Relaxed structures: AgNO3

Films of AgNO3 with (001) faces were cut to different thicknesses. Each has the bulk's composition, and bare surfaces. Indices refer to the conventional cell of the ordered crystal (P21212). The in-plane lattice was held at the bulk's, and all atoms relaxed.

AgNO3 (P21212), relaxed in LDA (SIESTA) (doubtful: it relaxed to a cell whose proportions differ from the given one's by over 8%):
{"group": "P2_12_12", "cell": {"a": 3.689, "b": 6.207, "c": 5.203}, "sites": [["Ag", "2a", 0, 0, 0.1942], ["N", "2b", 0, 0.5, 0.2946], ["O", "2b", 0, 0.5, 0.5394], ["O", "4c", 0.1885, 0.361, 0.1723]]}

The (001) surface of AgNO3 (P21212), 5.1 Å film, relaxed in HSE06 (our DFT code):
10
Lattice="4.034 0 0 0 6.6916 0 0 0 16.3188" pbc="T T F"
O 0 2.276 6.138
O 0 4.416 6.138
N 0 3.346 6.75
Ag 0 0 6.973
O 0 3.346 8.02
O 2.017 0 8.299
Ag 2.017 3.346 9.345
N 2.017 0 9.568
O 2.017 1.07 10.181
O 2.017 5.621 10.181

The (001) surface of AgNO3 (P21212), 5.1 Å film, relaxed in PBEsol (our DFT code):
10
Lattice="3.9287 0 0 0 6.4284 0 0 0 16.3188" pbc="T T F"
O 0 2.134 6.118
O 0 4.295 6.118
N 0 3.214 6.754
Ag 0 0 6.948
O 0 3.214 8.031
O 1.964 0 8.288
Ag 1.964 3.214 9.371
N 1.964 0 9.565
O 1.964 1.08 10.201
O 1.964 5.348 10.201

The (001) surface of AgNO3 (P21212), 5.1 Å film, relaxed in r2SCAN (our DFT code):
10
Lattice="3.8847 0 0 0 6.4682 0 0 0 16.3188" pbc="T T F"
O 0 2.155 6.068
O 0 4.313 6.068
N 0 3.234 6.694
Ag 0 0 6.951
O 0 3.234 7.97
O 1.942 0 8.349
Ag 1.942 3.234 9.368
N 1.942 0 9.625
O 1.942 1.079 10.251
O 1.942 5.389 10.251

The (001) surface of AgNO3 (P21212), 5.1 Å film, relaxed in r2SCAN+SOC (our DFT code):
10
Lattice="3.8832 0 0 0 6.4662 0 0 0 16.3188" pbc="T T F"
O 0 2.154 6.069
O 0 4.312 6.069
N 0 3.233 6.695
Ag 0 0 6.949
O 0 3.233 7.971
O 1.942 0 8.348
Ag 1.942 3.233 9.37
N 1.942 0 9.624
O 1.942 1.079 10.25
O 1.942 5.387 10.25

The (001) surface of AgNO3 (P21212), 5.1 Å film, relaxed in LDA (SIESTA):
10
Lattice="3.6858 0 0 0 6.2061 0 0 0 16.3188" pbc="T T F"
O 0 2.011 6.02
O 0 4.195 6.02
N 0 3.103 6.664
Ag 0 0 6.972
O 0 3.103 7.955
O 1.843 0 8.364
Ag 1.843 3.103 9.346
N 1.843 0 9.655
O 1.843 1.092 10.299
O 1.843 5.114 10.299

The (001) surface of AgNO3 (P21212), 10.2 Å film, relaxed in HSE06 (our DFT code):
20
Lattice="4.034 0 0 0 6.6916 0 0 0 21.4219" pbc="T T F"
O 0.076 2.281 6.126
O 3.958 4.411 6.126
N 0 3.346 6.744
Ag 0 0 6.859
O 0 3.346 8.012
O 2.017 0 8.148
N 2.017 0 9.403
Ag 2.017 3.346 9.404
O 2.704 0.831 10.009
O 1.33 5.861 10.009
O 0.687 2.515 11.413
O 3.347 4.176 11.413
Ag 0 0 12.018
N 0 3.346 12.019
O 0 3.346 13.274
O 2.017 0 13.41
Ag 2.017 3.346 14.563
N 2.017 0 14.678
O 2.093 1.065 15.296
O 1.941 5.626 15.296

The (001) surface of AgNO3 (P21212), 10.2 Å film, relaxed in PBEsol (our DFT code):
20
Lattice="3.9287 0 0 0 6.4284 0 0 0 21.4219" pbc="T T F"
O 0.111 2.143 6.164
O 3.818 4.285 6.164
N 0 3.214 6.804
Ag 0 0 6.899
O 1.964 0 8.147
O 0 3.214 8.084
N 1.964 0 9.415
Ag 1.964 3.214 9.466
O 2.648 0.854 10.033
O 1.281 5.574 10.033
O 0.683 2.36 11.389
O 3.245 4.069 11.389
Ag 0 0 11.956
N 0 3.214 12.006
O 1.964 0 13.338
O 0 3.214 13.274
Ag 1.964 3.214 14.523
N 1.964 0 14.618
O 2.075 1.071 15.258
O 1.854 5.357 15.258

The (001) surface of AgNO3 (P21212), 10.2 Å film, relaxed in r2SCAN (our DFT code):
20
Lattice="3.8847 0 0 0 6.4682 0 0 0 21.4219" pbc="T T F"
O 0.159 2.17 6.064
O 3.725 4.298 6.064
N 0 3.234 6.695
Ag 0 0 6.818
O 0 3.234 7.972
O 1.942 0 8.147
N 1.942 0 9.411
Ag 1.942 3.234 9.41
O 2.624 0.851 10.026
O 1.261 5.618 10.026
O 0.681 2.383 11.396
O 3.203 4.085 11.396
Ag 0 0 12.012
N 0 3.234 12.011
O 0 3.234 13.275
O 1.942 0 13.45
Ag 1.942 3.234 14.604
N 1.942 0 14.727
O 2.102 1.064 15.358
O 1.783 5.404 15.358

The (001) surface of AgNO3 (P21212), 10.2 Å film, relaxed in r2SCAN+SOC (our DFT code):
20
Lattice="3.8832 0 0 0 6.4662 0 0 0 21.4219" pbc="T T F"
O 0.168 2.17 6.067
O 3.715 4.296 6.067
N 0 3.233 6.698
Ag 0 0 6.816
O 0 3.233 7.975
O 1.942 0 8.145
N 1.942 0 9.409
Ag 1.942 3.233 9.412
O 2.622 0.851 10.024
O 1.261 5.615 10.024
O 0.681 2.382 11.398
O 3.203 4.084 11.398
Ag 0 0 12.009
N 0 3.233 12.013
O 0 3.233 13.277
O 1.942 0 13.447
Ag 1.942 3.233 14.606
N 1.942 0 14.724
O 2.109 1.063 15.355
O 1.774 5.403 15.355

The (001) surface of AgNO3 (P21212), 15.3 Å film, relaxed in HSE06 (our DFT code):
30
Lattice="4.034 0 0 0 6.6916 0 0 0 26.525" pbc="T T F"
O 0.111 2.284 6.084
O 3.923 4.407 6.084
N 0 3.346 6.704
Ag 0 0 6.757
O 2.017 0 8.046
O 0 3.346 7.97
N 2.017 0 9.298
Ag 2.017 3.346 9.402
O 2.685 0.846 9.908
O 1.349 5.845 9.908
O 0.696 2.524 11.443
O 3.338 4.168 11.443
Ag 0 0 11.885
N 0 3.346 12.052
O 2.017 0 13.218
O 0 3.346 13.307
N 2.017 0 14.473
Ag 2.017 3.346 14.64
O 2.713 0.822 15.082
O 1.321 5.87 15.082
O 0.668 2.5 16.617
O 3.366 4.192 16.617
Ag 0 0 17.123
N 0 3.346 17.226
O 0 3.346 18.479
O 2.017 0 18.555
N 2.017 0 19.82
Ag 2.017 3.346 19.768
O 2.128 1.061 20.441
O 1.906 5.63 20.441

The (001) surface of AgNO3 (P21212), 15.3 Å film, relaxed in PBEsol (our DFT code):
30
Lattice="3.9287 0 0 0 6.4284 0 0 0 26.525" pbc="T T F"
O 0.137 2.147 6.171
O 3.792 4.281 6.171
Ag 0 0 6.844
N 0 3.214 6.816
O 1.964 0 8.094
O 0 3.214 8.092
N 1.964 0 9.358
Ag 1.964 3.214 9.53
O 2.621 0.876 9.98
O 1.308 5.553 9.98
O 0.708 2.381 11.504
O 3.221 4.048 11.504
Ag 0 0 11.857
N 0 3.214 12.122
O 1.964 0 13.132
O 0 3.214 13.393
N 1.964 0 14.403
Ag 1.964 3.214 14.668
O 2.672 0.834 15.021
O 1.256 5.595 15.021
O 0.657 2.339 16.545
O 3.272 4.09 16.545
Ag 0 0 16.995
N 0 3.214 17.167
O 1.964 0 18.433
O 0 3.214 18.431
N 1.964 0 19.709
Ag 1.964 3.214 19.681
O 2.101 1.067 20.354
O 1.827 5.361 20.354

The (001) surface of AgNO3 (P21212), 15.3 Å film, relaxed in r2SCAN (our DFT code):
30
Lattice="3.8847 0 0 0 6.4682 0 0 0 26.525" pbc="T T F"
O 0.196 2.177 6.015
O 3.689 4.291 6.015
N 0 3.234 6.649
Ag 0 0 6.703
O 0 3.234 7.924
O 1.942 0 8.034
N 1.942 0 9.295
Ag 1.942 3.234 9.406
O 2.6 0.869 9.914
O 1.285 5.599 9.914
O 0.695 2.396 11.431
O 3.19 4.073 11.431
Ag 0 0 11.856
N 0 3.234 12.048
O 1.942 0 13.211
O 0 3.234 13.314
N 1.942 0 14.477
Ag 1.942 3.234 14.669
O 2.637 0.838 15.094
O 1.247 5.63 15.094
O 0.658 2.365 16.611
O 3.227 4.103 16.611
Ag 0 0 17.119
N 0 3.234 17.23
O 0 3.234 18.491
O 1.942 0 18.601
Ag 1.942 3.234 19.822
N 1.942 0 19.875
O 2.138 1.057 20.51
O 1.746 5.411 20.51

The (001) surface of AgNO3 (P21212), 15.3 Å film, relaxed in r2SCAN+SOC (our DFT code):
30
Lattice="3.8832 0 0 0 6.4662 0 0 0 26.525" pbc="T T F"
O 0.208 2.178 6.02
O 3.675 4.288 6.02
Ag 0 0 6.701
N 0 3.233 6.655
O 0 3.233 7.928
O 1.942 0 8.03
N 1.942 0 9.291
Ag 1.942 3.233 9.409
O 2.6 0.869 9.91
O 1.283 5.597 9.91
O 0.695 2.394 11.433
O 3.188 4.072 11.433
Ag 0 0 11.852
N 0 3.233 12.051
O 1.942 0 13.209
O 0 3.233 13.316
N 1.942 0 14.474
Ag 1.942 3.233 14.673
O 2.636 0.839 15.092
O 1.247 5.627 15.092
O 0.658 2.364 16.615
O 3.225 4.102 16.615
Ag 0 0 17.116
N 0 3.233 17.234
O 0 3.233 18.495
O 1.942 0 18.596
Ag 1.942 3.233 19.824
N 1.942 0 19.87
O 2.15 1.055 20.505
O 1.733 5.411 20.505

The (001) surface of AgNO3 (P21212), 20.4 Å film, relaxed in HSE06 (our DFT code):
40
Lattice="4.034 0 0 0 6.6916 0 0 0 31.628" pbc="T T F"
O 0.126 2.286 6.038
O 3.908 4.406 6.038
Ag 0 0 6.689
N 0 3.346 6.66
O 0 3.346 7.925
O 2.017 0 7.974
N 2.017 0 9.225
Ag 2.017 3.346 9.368
O 2.68 0.85 9.835
O 1.354 5.842 9.835
O 0.694 2.522 11.414
O 3.34 4.17 11.414
Ag 0 0 11.796
N 0 3.346 12.025
O 2.017 0 13.123
O 0 3.346 13.279
N 2.017 0 14.375
Ag 2.017 3.346 14.639
O 2.703 0.832 14.986
O 1.331 5.86 14.986
O 0.686 2.514 16.642
O 3.348 4.177 16.642
Ag 0 0 16.989
N 0 3.346 17.254
O 2.017 0 18.349
O 0 3.346 18.506
N 2.017 0 19.603
Ag 2.017 3.346 19.832
O 2.711 0.824 20.214
O 1.323 5.867 20.214
O 0.663 2.496 21.793
O 3.371 4.196 21.793
Ag 0 0 22.26
N 0 3.346 22.403
O 2.017 0 23.703
O 0 3.346 23.654
Ag 2.017 3.346 24.939
N 2.017 0 24.968
O 2.143 1.06 25.59
O 1.891 5.632 25.59

The (001) surface of AgNO3 (P21212), 20.4 Å film, relaxed in PBEsol (our DFT code):
40
Lattice="3.9287 0 0 0 6.4284 0 0 0 31.628" pbc="T T F"
O 0.146 2.149 6.171
O 3.782 4.28 6.171
Ag 0 0 6.824
N 0 3.214 6.817
O 1.964 0 8.074
O 0 3.214 8.092
N 1.964 0 9.337
Ag 1.964 3.214 9.548
O 2.614 0.881 9.961
O 1.315 5.548 9.961
O 0.706 2.379 11.53
O 3.223 4.049 11.53
Ag 0 0 11.823
N 0 3.214 12.15
O 1.964 0 13.09
O 0 3.214 13.419
N 1.964 0 14.359
Ag 1.964 3.214 14.725
O 2.66 0.845 14.979
O 1.268 5.584 14.979
O 0.696 2.369 16.649
O 3.233 4.059 16.649
Ag 0 0 16.903
N 0 3.214 17.269
O 1.964 0 18.209
O 0 3.214 18.538
N 1.964 0 19.478
Ag 1.964 3.214 19.805
O 2.67 0.835 20.098
O 1.259 5.593 20.098
O 0.65 2.333 21.667
O 3.279 4.095 21.667
Ag 0 0 22.08
N 0 3.214 22.291
O 1.964 0 23.536
O 0 3.214 23.554
N 1.964 0 24.811
Ag 1.964 3.214 24.804
O 2.111 1.065 25.457
O 1.818 5.363 25.457

The (001) surface of AgNO3 (P21212), 20.4 Å film, relaxed in r2SCAN (our DFT code):
40
Lattice="3.8847 0 0 0 6.4682 0 0 0 31.628" pbc="T T F"
O 0.218 2.181 5.955
O 3.666 4.287 5.955
Ag 0 0 6.616
N 0 3.234 6.591
O 1.942 0 7.947
O 0 3.234 7.864
N 1.942 0 9.206
Ag 1.942 3.234 9.36
O 2.595 0.873 9.827
O 1.289 5.595 9.827
O 0.693 2.394 11.389
O 3.192 4.074 11.389
Ag 0 0 11.755
N 0 3.234 12.009
O 1.942 0 13.106
O 0 3.234 13.273
N 1.942 0 14.369
Ag 1.942 3.234 14.663
O 2.625 0.85 14.989
O 1.26 5.618 14.989
O 0.683 2.384 16.639
O 3.202 4.084 16.639
Ag 0 0 16.965
N 0 3.234 17.259
O 1.942 0 18.356
O 0 3.234 18.522
N 1.942 0 19.619
Ag 1.942 3.234 19.873
O 2.635 0.84 20.239
O 1.249 5.628 20.239
O 0.653 2.361 21.801
O 3.232 4.107 21.801
Ag 0 0 22.268
N 0 3.234 22.422
O 0 3.234 23.681
O 1.942 0 23.764
N 1.942 0 25.037
Ag 1.942 3.234 25.012
O 2.161 1.053 25.673
O 1.724 5.415 25.673

The (001) surface of AgNO3 (P21212), 20.4 Å film, relaxed in r2SCAN+SOC (our DFT code):
40
Lattice="3.8832 0 0 0 6.4662 0 0 0 31.628" pbc="T T F"
O 0.198 2.176 5.942
O 3.685 4.29 5.942
Ag 0 0 6.609
N 0 3.233 6.579
O 1.942 0 7.942
O 0 3.233 7.851
N 1.942 0 9.201
Ag 1.942 3.233 9.354
O 2.594 0.874 9.822
O 1.289 5.593 9.822
O 0.693 2.393 11.384
O 3.19 4.073 11.384
Ag 0 0 11.749
N 0 3.233 12.004
O 1.942 0 13.104
O 0 3.233 13.267
N 1.942 0 14.366
Ag 1.942 3.233 14.663
O 2.623 0.85 14.987
O 1.26 5.616 14.987
O 0.681 2.383 16.641
O 3.202 4.084 16.641
Ag 0 0 16.965
N 0 3.233 17.262
O 1.942 0 18.361
O 0 3.233 18.524
N 1.942 0 19.624
Ag 1.942 3.233 19.879
O 2.634 0.84 20.245
O 1.249 5.626 20.245
O 0.652 2.36 21.806
O 3.231 4.107 21.806
Ag 0 0 22.274
N 0 3.233 22.427
O 0 3.233 23.686
O 1.942 0 23.777
N 1.942 0 25.049
Ag 1.942 3.233 25.019
O 2.139 1.057 25.686
O 1.744 5.409 25.686

The (001) surface of AgNO3 (P21212), 20.4 Å film, relaxed in LDA (SIESTA):
40
Lattice="3.6858 0 0 0 6.2061 0 0 0 31.628" pbc="T T F"
O 0.344 2.071 6.009
O 3.342 4.135 6.009
Ag 0 0 6.625
N 0 3.103 6.664
O 1.843 0 7.939
O 0 3.103 7.951
N 1.843 0 9.213
Ag 1.843 3.103 9.441
O 2.51 0.886 9.845
O 1.176 5.32 9.845
O 0.709 2.253 11.433
O 2.977 3.953 11.433
Ag 0 0 11.719
N 0 3.103 12.065
O 1.843 0 13.062
O 0 3.103 13.344
N 1.843 0 14.339
Ag 1.843 3.103 14.733
O 2.54 0.861 14.971
O 1.146 5.345 14.971
O 0.697 2.242 16.658
O 2.988 3.964 16.658
Ag 0 0 16.895
N 0 3.103 17.289
O 1.843 0 18.284
O 0 3.103 18.566
N 1.843 0 19.563
Ag 1.843 3.103 19.909
O 2.552 0.85 20.195
O 1.134 5.356 20.195
O 0.667 2.217 21.783
O 3.019 3.989 21.783
Ag 0 0 22.187
N 0 3.103 22.415
O 1.843 0 23.677
O 0 3.103 23.689
N 1.843 0 24.964
Ag 1.843 3.103 25.003
O 2.187 1.032 25.619
O 1.499 5.174 25.619
